Relaxed structures: Ga3Al5As4Sb4

In Ga3Al5As4Sb4, one Sb atom in 12 (site 4 of 4) was replaced by Si, S or Bi. All runs used one cell of 48 atoms, in which the atoms and the lattice relaxed.

Ga3Al5As4Sb4 (R3m), relaxed in HSE06:
{"group": "R3m", "cell": {"a": 4.189, "c": 82.24}, "sites": [["Al", "3a", 0, 0, 0.1266], ["Al", "3a", 0, 0, 0.3719], ["Al", "3a", 0, 0, 0.5043], ["Al", "3a", 0, 0, 0.6219], ["Al", "3a", 0, 0, 0.9995], ["As", "3a", 0, 0, 0.2194], ["As", "3a", 0, 0, 0.3419], ["As", "3a", 0, 0, 0.5919], ["As", "3a", 0, 0, 0.8467], ["Ga", "3a", 0, 0, 0.2494], ["Ga", "3a", 0, 0, 0.7493], ["Ga", "3a", 0, 0, 0.8768], ["Sb", "3a", 0, 0, 0.0943], ["Sb", "3a", 0, 0, 0.4719], ["Sb", "3a", 0, 0, 0.7172], ["Sb", "3a", 0, 0, 0.9672]]}

Ga3Al5As4Sb4 (R3m), relaxed in HISS:
{"group": "R3m", "cell": {"a": 4.167, "c": 81.838}, "sites": [["Al", "3a", 0, 0, 0.1266], ["Al", "3a", 0, 0, 0.372], ["Al", "3a", 0, 0, 0.5044], ["Al", "3a", 0, 0, 0.6218], ["Al", "3a", 0, 0, 0.9995], ["As", "3a", 0, 0, 0.2193], ["As", "3a", 0, 0, 0.342], ["As", "3a", 0, 0, 0.5918], ["As", "3a", 0, 0, 0.8468], ["Ga", "3a", 0, 0, 0.2493], ["Ga", "3a", 0, 0, 0.7493], ["Ga", "3a", 0, 0, 0.8768], ["Sb", "3a", 0, 0, 0.0942], ["Sb", "3a", 0, 0, 0.4719], ["Sb", "3a", 0, 0, 0.7172], ["Sb", "3a", 0, 0, 0.9671]]}

Si substituting for Sb (site 4 of 4) in Ga3Al5As4Sb4 (R3m), 1 in 12, spin-polarized, relaxed in r2SCAN:
48
Lattice="-6.2444 3.6069 -0.0004 6.243 3.6044 0.0008 -2.0835 -1.2029 -27.4117" pbc="T T T"
As -2.095 1.209 -26.749
As -4.165 4.793 -26.749
As 0.01 4.814 -26.748
Al -2.089 1.205 -24.302
Al -4.164 4.801 -24.302
Al 0.004 4.81 -24.301
Sb -0.006 0.001 -23.277
Sb -2.08 3.607 -23.277
Sb 2.079 3.6 -23.277
Ga -0.001 0 -20.655
Ga -2.081 3.606 -20.654
Ga 2.08 3.604 -20.654
Sb -4.164 2.404 -19.664
Sb -0.001 2.403 -19.66
Sb 4.161 2.402 -19.66
Al -4.164 2.404 -16.999
Al -0.001 2.403 -16.996
Al 4.161 2.403 -16.996
Sb -2.083 1.202 -15.995
Sb -4.164 4.807 -15.995
Sb -0.002 4.807 -15.995
Al -2.083 1.202 -13.321
Al -4.164 4.807 -13.321
Al -0.003 4.806 -13.32
As -0.002 -0.001 -12.581
As -2.084 3.605 -12.576
As 2.079 3.604 -12.581
Ga -0.002 -0.001 -10.104
Ga -2.084 3.605 -10.097
Ga 2.079 3.604 -10.104
As -4.169 2.401 -9.342
As 0.001 2.4 -9.342
As 4.16 2.405 -9.342
Ga -4.162 2.405 -6.876
Ga -0.005 2.404 -6.876
Ga -2.085 6.006 -6.876
As -2.084 1.207 -6.11
As -4.161 4.804 -6.11
As -0.009 4.803 -6.11
Al -2.079 1.375 -3.644
Al -4.012 4.724 -3.644
Al -0.149 4.722 -3.645
Sb -6.246 3.605 -2.728
Si -2.084 3.605 -2.674
Sb 2.078 3.605 -2.727
Al -2.081 3.607 -0.218
Al 0.001 0.001 -0.07
Al 2.082 3.606 -0.069

Si substituting for Sb (site 4 of 4) in Ga3Al5As4Sb4 (R3m), 1 in 12, spin-polarized, relaxed in PBEsol (doubtful: it relaxed to a cell whose proportions differ from the given one's by over 8%):
48
Lattice="-6.2279 3.5969 -0.0004 6.2268 3.5951 0.0008 -2.0783 -1.1999 -27.3559" pbc="T T T"
As -2.091 1.206 -26.702
As -4.154 4.778 -26.702
As 0.011 4.801 -26.701
Al -2.083 1.202 -24.256
Al -4.154 4.788 -24.256
Al 0.004 4.797 -24.256
Sb -0.006 0.001 -23.227
Sb -2.074 3.598 -23.226
Sb 2.073 3.59 -23.226
Ga -0.001 0 -20.613
Ga -2.076 3.597 -20.613
Ga 2.075 3.594 -20.613
Sb -4.153 2.397 -19.624
Sb -0.001 2.397 -19.619
Sb 4.15 2.396 -19.619
Al -4.153 2.397 -16.967
Al -0.001 2.397 -16.964
Al 4.151 2.397 -16.963
Sb -2.078 1.199 -15.958
Sb -4.153 4.794 -15.958
Sb -0.002 4.794 -15.957
Al -2.077 1.199 -13.292
Al -4.153 4.794 -13.292
Al -0.003 4.794 -13.291
As -0.002 -0.001 -12.553
As 2.074 3.595 -12.553
As -2.078 3.595 -12.547
Ga -0.002 -0.001 -10.08
Ga -2.078 3.595 -10.072
Ga 2.073 3.594 -10.08
As -4.158 2.395 -9.322
As 0.001 2.394 -9.322
As 4.149 2.399 -9.322
Ga -4.15 2.399 -6.858
Ga -0.006 2.398 -6.858
Ga -2.079 5.988 -6.858
As -2.079 1.201 -6.099
As -4.152 4.792 -6.099
As -0.007 4.791 -6.099
Al -2.075 1.374 -3.636
Al -4 4.709 -3.636
Al -0.152 4.707 -3.636
Sb -0.001 -0.001 -2.728
Si -2.078 3.595 -2.666
Sb 2.074 3.595 -2.727
Al -2.075 3.597 -0.218
Al 0.001 0.001 -0.075
Al 2.076 3.596 -0.075

Si substituting for Sb (site 4 of 4) in Ga3Al5As4Sb4 (R3m), 1 in 12, spin-polarized, relaxed in HSE06:
48
Lattice="-6.2446 3.6077 0.0003 6.2425 3.6041 -0.0006 -2.0789 -1.2002 -27.4376" pbc="T T T"
As -2.091 1.211 -26.769
As -4.161 4.796 -26.769
As 0.014 4.817 -26.768
Al -2.085 1.207 -24.318
Al -4.161 4.804 -24.318
Al 0.007 4.813 -24.318
Sb 0.001 0.005 -23.3
Sb -2.073 3.612 -23.3
Sb 2.085 3.604 -23.3
Ga -0.003 -0.001 -20.674
Ga -2.083 3.606 -20.674
Ga 2.078 3.603 -20.675
Sb -4.161 2.406 -19.678
Sb 0.001 2.405 -19.675
Sb 4.164 2.404 -19.676
Al -4.163 2.405 -17.016
Al 0 2.404 -17.014
Al 4.162 2.403 -17.015
Sb -2.082 1.203 -16.017
Sb -4.163 4.809 -16.017
Sb -0.001 4.808 -16.017
Al -2.081 1.204 -13.346
Al -4.163 4.809 -13.346
Al -0.002 4.808 -13.346
As 0 0 -12.603
As -2.082 3.606 -12.598
As 2.08 3.605 -12.603
Ga 0 0 -10.121
Ga -2.082 3.606 -10.114
Ga 2.08 3.606 -10.121
As -4.167 2.403 -9.355
As 0.002 2.402 -9.356
As 4.161 2.406 -9.356
Ga -4.159 2.407 -6.88
Ga -0.004 2.405 -6.883
Ga -2.083 6.007 -6.883
As -2.082 1.207 -6.112
As -4.161 4.806 -6.112
As -0.008 4.804 -6.114
Al -2.068 1.378 -3.646
Al -4.005 4.733 -3.646
Al -0.145 4.725 -3.649
Sb -6.247 3.603 -2.721
Si -2.09 3.602 -2.665
Sb 2.075 3.605 -2.721
Al -2.081 3.607 -0.206
Al 0.001 0 -0.061
Al 2.081 3.606 -0.061

Si substituting for Sb (site 4 of 4) in Ga3Al5As4Sb4 (R3m), 1 in 12, spin-polarized, relaxed in HISS:
48
Lattice="-6.2128 3.5891 0.0001 6.211 3.5859 -0.0002 -2.0695 -1.1948 -27.3076" pbc="T T T"
As -2.082 1.204 -26.637
As -4.142 4.771 -26.637
As 0.011 4.791 -26.637
Al -2.076 1.2 -24.197
Al -4.142 4.778 -24.197
Al 0.005 4.787 -24.196
Sb -0.001 0.004 -23.18
Sb -2.065 3.592 -23.18
Sb 2.072 3.584 -23.18
Ga -0.004 -0.001 -20.572
Ga -2.074 3.587 -20.572
Ga 2.067 3.584 -20.573
Sb -4.141 2.393 -19.588
Sb 0 2.392 -19.586
Sb 4.141 2.391 -19.586
Al -4.142 2.393 -16.935
Al 0 2.392 -16.933
Al 4.141 2.391 -16.933
Sb -2.072 1.197 -15.937
Sb -4.142 4.784 -15.937
Sb -0.001 4.783 -15.937
Al -2.071 1.197 -13.276
Al -4.142 4.784 -13.276
Al -0.001 4.783 -13.276
As 0 0 -12.534
As -2.072 3.588 -12.53
As 2.07 3.587 -12.534
Ga 0 0 -10.072
Ga -2.071 3.588 -10.065
Ga 2.07 3.587 -10.072
As -4.145 2.391 -9.313
As 0.002 2.39 -9.314
As 4.14 2.394 -9.314
Ga -4.139 2.395 -6.858
Ga -0.002 2.393 -6.86
Ga -2.072 5.978 -6.86
As -2.071 1.201 -6.097
As -4.138 4.782 -6.097
As -0.007 4.78 -6.099
Al -2.058 1.369 -3.641
Al -3.987 4.709 -3.641
Al -0.142 4.702 -3.643
Sb -6.216 3.585 -2.711
Si -2.079 3.584 -2.655
Sb 2.065 3.587 -2.711
Al -2.071 3.588 -0.204
Al 0 0 -0.061
Al 2.07 3.587 -0.061

S substituting for Sb (site 4 of 4) in Ga3Al5As4Sb4 (R3m), 1 in 12, relaxed in r2SCAN:
48
Lattice="-6.2702 3.626 -0.0012 6.265 3.6171 0.0023 -2.0959 -1.2101 -27.166" pbc="T T T"
As -2.121 1.217 -26.573
As -4.19 4.801 -26.573
As 0.011 4.837 -26.571
Al -2.119 1.22 -24.096
Al -4.187 4.802 -24.096
Al 0.014 4.839 -24.095
Sb -0.023 0.005 -23.118
Sb -2.082 3.629 -23.117
Sb 2.08 3.598 -23.117
Ga -0.012 -0.001 -20.475
Ga -2.094 3.622 -20.473
Ga 2.08 3.61 -20.473
Sb -4.19 2.412 -19.527
Sb -0.01 2.409 -19.509
Sb 4.168 2.407 -19.508
Al -4.185 2.415 -16.857
Al -0.004 2.412 -16.843
Al 4.173 2.41 -16.842
Sb -2.097 1.209 -15.859
Sb -4.186 4.825 -15.859
Sb -0.008 4.826 -15.858
Al -2.096 1.208 -13.186
Al -4.185 4.827 -13.186
Al -0.01 4.825 -13.184
As -0.007 -0.004 -12.457
As 2.08 3.616 -12.456
As -2.098 3.619 -12.439
Ga -0.001 -0.001 -9.988
Ga -2.092 3.623 -9.962
Ga 2.086 3.619 -9.987
As -4.194 2.41 -9.238
As 0.007 2.406 -9.237
As 4.174 2.423 -9.236
Ga -4.19 2.412 -6.786
Ga 0.009 2.409 -6.785
Ga 4.178 2.424 -6.784
As -2.092 1.248 -6.034
As -4.149 4.81 -6.034
As -0.04 4.808 -6.033
Al -2.088 1.35 -3.6
Al -4.058 4.763 -3.6
Al -0.124 4.759 -3.6
Sb -6.27 3.625 -2.689
S -2.091 3.623 -2.71
Sb 2.086 3.621 -2.687
Al -2.091 3.623 -0.15
Al 0 0 -0.047
Al 2.087 3.62 -0.046

S substituting for Sb (site 4 of 4) in Ga3Al5As4Sb4 (R3m), 1 in 12, relaxed in PBEsol (doubtful: it relaxed to a cell whose proportions differ from the given one's by over 8%):
48
Lattice="-6.2548 3.6173 -0.0015 6.2494 3.6081 0.0031 -2.0933 -1.2085 -27.1004" pbc="T T T"
As -2.121 1.213 -26.515
As -4.183 4.785 -26.515
As 0.009 4.824 -26.513
Al -2.121 1.218 -24.042
Al -4.179 4.783 -24.042
Al 0.016 4.828 -24.04
Sb -0.03 0.006 -23.061
Sb -2.076 3.62 -23.059
Sb 2.071 3.582 -23.059
Ga -0.015 -0.001 -20.427
Ga -2.089 3.613 -20.424
Ga 2.073 3.598 -20.425
Sb -4.182 2.405 -19.484
Sb -0.012 2.402 -19.46
Sb 4.156 2.4 -19.459
Al -4.176 2.408 -16.822
Al -0.005 2.405 -16.803
Al 4.162 2.404 -16.802
Sb -2.094 1.206 -15.817
Sb -4.176 4.812 -15.817
Sb -0.008 4.814 -15.815
Al -2.091 1.206 -13.151
Al -4.174 4.814 -13.151
Al -0.01 4.813 -13.15
As -0.007 -0.004 -12.428
As -2.093 3.611 -12.405
As 2.075 3.607 -12.427
Ga -0.002 -0.001 -9.963
Ga 2.08 3.61 -9.962
Ga -2.087 3.614 -9.931
As -4.185 2.403 -9.217
As 0.007 2.4 -9.215
As 4.163 2.417 -9.214
Ga -4.183 2.404 -6.767
Ga 0.011 2.401 -6.765
Ga 4.166 2.42 -6.764
As -2.088 1.245 -6.024
As -4.139 4.798 -6.024
As -0.041 4.795 -6.023
Al -2.083 1.352 -3.59
Al -4.044 4.749 -3.59
Al -0.129 4.745 -3.589
Sb -6.255 3.616 -2.679
S -2.087 3.614 -2.696
Sb 2.081 3.612 -2.675
Al -2.087 3.614 -0.165
Al 0 0 -0.041
Al 2.081 3.611 -0.039

S substituting for Sb (site 4 of 4) in Ga3Al5As4Sb4 (R3m), 1 in 12, relaxed in HSE06:
48
Lattice="-6.271 3.6206 0 6.271 3.6206 0 -2.0903 -1.2069 -27.1894" pbc="T T T"
As -2.111 1.219 -26.592
As -4.181 4.803 -26.592
As 0.021 4.84 -26.592
Al -2.113 1.22 -24.116
Al -4.181 4.801 -24.116
Al 0.023 4.841 -24.116
Sb -0.016 0.009 -23.141
Sb -2.074 3.63 -23.14
Sb 2.09 3.602 -23.141
Ga -0.005 0.003 -20.494
Ga -2.086 3.623 -20.492
Ga 2.09 3.615 -20.494
Sb -4.181 2.413 -19.542
Sb 0 2.413 -19.527
Sb 4.18 2.414 -19.527
Al -4.182 2.413 -16.877
Al 0.001 2.413 -16.865
Al 4.181 2.415 -16.865
Sb -2.093 1.209 -15.883
Sb -4.18 4.824 -15.883
Sb 0.001 4.828 -15.883
Al -2.091 1.209 -13.214
Al -4.179 4.825 -13.214
Al -0.001 4.827 -13.215
As -0.001 0 -12.479
As -2.09 3.621 -12.462
As 2.09 3.62 -12.479
Ga 0 0 -10.004
Ga -2.09 3.621 -9.98
Ga 2.09 3.62 -10.004
As -4.191 2.408 -9.246
As 0.01 2.408 -9.245
As 4.181 2.426 -9.246
Ga -4.191 2.408 -6.785
Ga 0.01 2.408 -6.785
Ga 4.181 2.425 -6.785
As -2.09 1.246 -6.029
As -4.147 4.808 -6.029
As -0.034 4.808 -6.029
Al -2.09 1.347 -3.593
Al -4.059 4.757 -3.593
Al -0.121 4.758 -3.593
Sb 0 0 -2.677
S -2.09 3.621 -2.706
Sb 2.091 3.621 -2.677
Al -2.09 3.621 -0.139
Al 0 0 -0.035
Al 2.09 3.621 -0.035

Bi substituting for Sb (site 4 of 4) in Ga3Al5As4Sb4 (R3m), 1 in 12, relaxed in r2SCAN:
48
Lattice="-6.2887 3.6308 -0.0001 6.2887 3.6308 0.0001 -2.0967 -1.2105 -27.4406" pbc="T T T"
Al -4.193 2.42 -27.431
As -2.091 1.207 -26.715
As 2.096 1.217 -26.715
As -0.006 4.838 -26.715
Al -2.092 1.207 -24.247
Al 2.096 1.215 -24.247
Al -0.005 4.838 -24.247
Sb -6.286 3.629 -23.268
Sb -2.1 3.629 -23.268
Sb 2.096 3.634 -23.268
Ga -6.288 3.63 -20.631
Ga -2.097 3.63 -20.631
Ga 2.096 3.632 -20.631
Sb -4.193 2.421 -19.673
Sb 0 2.42 -19.676
Sb 4.192 2.42 -19.676
Al -4.193 2.42 -17.01
Al -0.001 2.42 -17.013
Al 4.192 2.42 -17.013
Sb -2.096 1.209 -16.028
Sb 2.096 1.211 -16.028
Sb -0.001 4.841 -16.028
Al -2.096 1.21 -13.36
Al 2.096 1.211 -13.36
Al 0 4.841 -13.36
As 0 0 -12.621
As -2.097 3.631 -12.625
As 2.096 3.631 -12.621
Ga 0 0 -10.15
Ga -2.097 3.631 -10.155
Ga 2.096 3.631 -10.15
As -4.191 2.422 -9.396
As -0.002 2.422 -9.396
As -2.097 6.049 -9.396
Ga -4.192 2.421 -6.936
Ga -0.001 2.421 -6.936
Ga 4.192 2.42 -6.936
As -2.096 1.205 -6.178
As 2.092 1.213 -6.178
As 0.004 4.844 -6.178
Al -2.096 1.168 -3.72
Al 2.06 1.231 -3.72
Al 0.037 4.862 -3.72
Sb 0 0 -2.704
Bi -2.096 3.631 -2.706
Sb 2.096 3.631 -2.704
Al 0 0 -0.034
Al 2.096 3.631 -0.034

Bi substituting for Sb (site 4 of 4) in Ga3Al5As4Sb4 (R3m), 1 in 12, relaxed in PBEsol (doubtful: it relaxed to a cell whose proportions differ from the given one's by over 8%):
48
Lattice="-6.2748 3.6216 -0.0002 6.2758 3.6233 0.0004 -2.0932 -1.2085 -27.3902" pbc="T T T"
Al -4.184 2.414 -27.386
As -2.087 1.203 -26.674
As 2.091 1.214 -26.673
As -0.006 4.826 -26.673
Al -2.087 1.203 -24.212
Al 2.091 1.213 -24.212
Al -0.006 4.826 -24.212
Sb -6.271 3.619 -23.221
Sb -2.096 3.619 -23.221
Sb 2.092 3.627 -23.22
Ga -6.274 3.62 -20.594
Ga -2.094 3.621 -20.594
Ga 2.091 3.624 -20.594
Sb -4.183 2.414 -19.629
Sb 0 2.415 -19.633
Sb 4.184 2.415 -19.633
Al -4.184 2.414 -16.97
Al -0.001 2.414 -16.974
Al 4.183 2.415 -16.973
Sb -2.092 1.206 -15.987
Sb 2.091 1.208 -15.987
Sb -0.001 4.829 -15.987
Al -2.092 1.206 -13.319
Al 2.091 1.208 -13.319
Al 0 4.83 -13.319
As 0 0 -12.589
As -2.092 3.622 -12.594
As 2.092 3.623 -12.589
Ga -0.001 0 -10.115
Ga -2.092 3.622 -10.121
Ga 2.091 3.622 -10.115
As -4.182 2.415 -9.384
As -0.003 2.416 -9.384
As -2.092 6.034 -9.384
Ga -4.183 2.415 -6.926
Ga -0.001 2.415 -6.926
Ga -2.091 6.036 -6.926
As -2.092 1.202 -6.185
As 2.087 1.21 -6.185
As 0.005 4.832 -6.184
Al -2.092 1.162 -3.733
Al 2.052 1.23 -3.733
Al 0.039 4.852 -3.733
Sb 0 0 -2.7
Bi -2.091 3.622 -2.705
Sb 2.092 3.623 -2.7
Al 0 0 -0.04
Al 2.092 3.623 -0.039

Bi substituting for Sb (site 4 of 4) in Ga3Al5As4Sb4 (R3m), 1 in 12, relaxed in HSE06:
48
Lattice="-6.2903 3.6317 0 6.2902 3.6317 0 -2.0969 -1.2106 -27.4498" pbc="T T T"
Al -4.194 2.421 -27.439
As -2.091 1.207 -26.723
As 2.097 1.217 -26.723
As -0.006 4.839 -26.723
Al -2.092 1.208 -24.255
Al 2.097 1.216 -24.255
Al -0.005 4.84 -24.255
Sb -6.287 3.63 -23.279
Sb -2.1 3.63 -23.279
Sb 2.097 3.635 -23.279
Ga -6.289 3.631 -20.638
Ga -2.098 3.631 -20.638
Ga 2.097 3.633 -20.638
Sb -4.194 2.421 -19.679
Sb 0 2.421 -19.682
Sb 4.193 2.421 -19.682
Al -4.193 2.421 -17.019
Al 0 2.421 -17.021
Al 4.193 2.421 -17.021
Sb -2.096 1.21 -16.041
Sb 2.096 1.211 -16.041
Sb 0 4.842 -16.041
Al -2.097 1.21 -13.376
Al 2.096 1.211 -13.376
Al 0 4.842 -13.376
As 0 0 -12.634
As -2.097 3.632 -12.637
As 2.097 3.632 -12.634
Ga 0 0 -10.157
Ga -2.097 3.632 -10.162
Ga 2.097 3.632 -10.157
As -4.192 2.422 -9.399
As -0.002 2.422 -9.399
As -2.097 6.051 -9.399
Ga -4.193 2.421 -6.932
Ga 0 2.421 -6.932
Ga 4.193 2.421 -6.932
As -2.097 1.206 -6.171
As 2.092 1.213 -6.171
As 0.004 4.845 -6.171
Al -2.097 1.17 -3.711
Al 2.061 1.231 -3.711
Al 0.036 4.863 -3.711
Sb 0 0 -2.7
Bi -2.097 3.632 -2.702
Sb 2.097 3.632 -2.7
Al 0 0 -0.032
Al 2.097 3.632 -0.032

Bi substituting for Sb (site 4 of 4) in Ga3Al5As4Sb4 (R3m), 1 in 12, relaxed in HISS:
48
Lattice="-6.2567 3.6122 -0.0001 6.2567 3.6123 0.0002 -2.0861 -1.2044 -27.3156" pbc="T T T"
Al -4.172 2.408 -27.309
As -2.081 1.201 -26.591
As 2.085 1.21 -26.591
As -0.006 4.813 -26.591
Al -2.082 1.201 -24.133
Al 2.085 1.209 -24.133
Al -0.005 4.814 -24.133
Sb -6.254 3.61 -23.158
Sb -2.089 3.61 -23.159
Sb 2.085 3.616 -23.158
Ga -6.256 3.611 -20.535
Ga -2.087 3.611 -20.535
Ga 2.085 3.613 -20.535
Sb -4.172 2.408 -19.587
Sb -0.001 2.408 -19.59
Sb 4.171 2.408 -19.59
Al -4.171 2.408 -16.936
Al -0.001 2.408 -16.938
Al 4.171 2.408 -16.938
Sb -2.086 1.203 -15.959
Sb 2.085 1.204 -15.959
Sb -0.001 4.816 -15.959
Al -2.086 1.204 -13.303
Al 2.085 1.204 -13.303
Al 0 4.816 -13.303
As 0 0 -12.562
As -2.086 3.612 -12.565
As 2.085 3.612 -12.562
Ga 0 0 -10.104
Ga -2.086 3.612 -10.108
Ga 2.085 3.612 -10.104
As -4.17 2.409 -9.353
As -0.002 2.409 -9.353
As -2.086 6.018 -9.353
Ga -4.171 2.408 -6.904
Ga -0.001 2.408 -6.904
Ga 4.171 2.408 -6.904
As -2.086 1.199 -6.15
As 2.081 1.206 -6.15
As 0.004 4.819 -6.15
Al -2.086 1.165 -3.7
Al 2.051 1.224 -3.7
Al 0.034 4.836 -3.7
Sb 0 0 -2.693
Bi -2.086 3.612 -2.693
Sb 2.086 3.612 -2.693
Al 0 0 -0.035
Al 2.086 3.612 -0.035
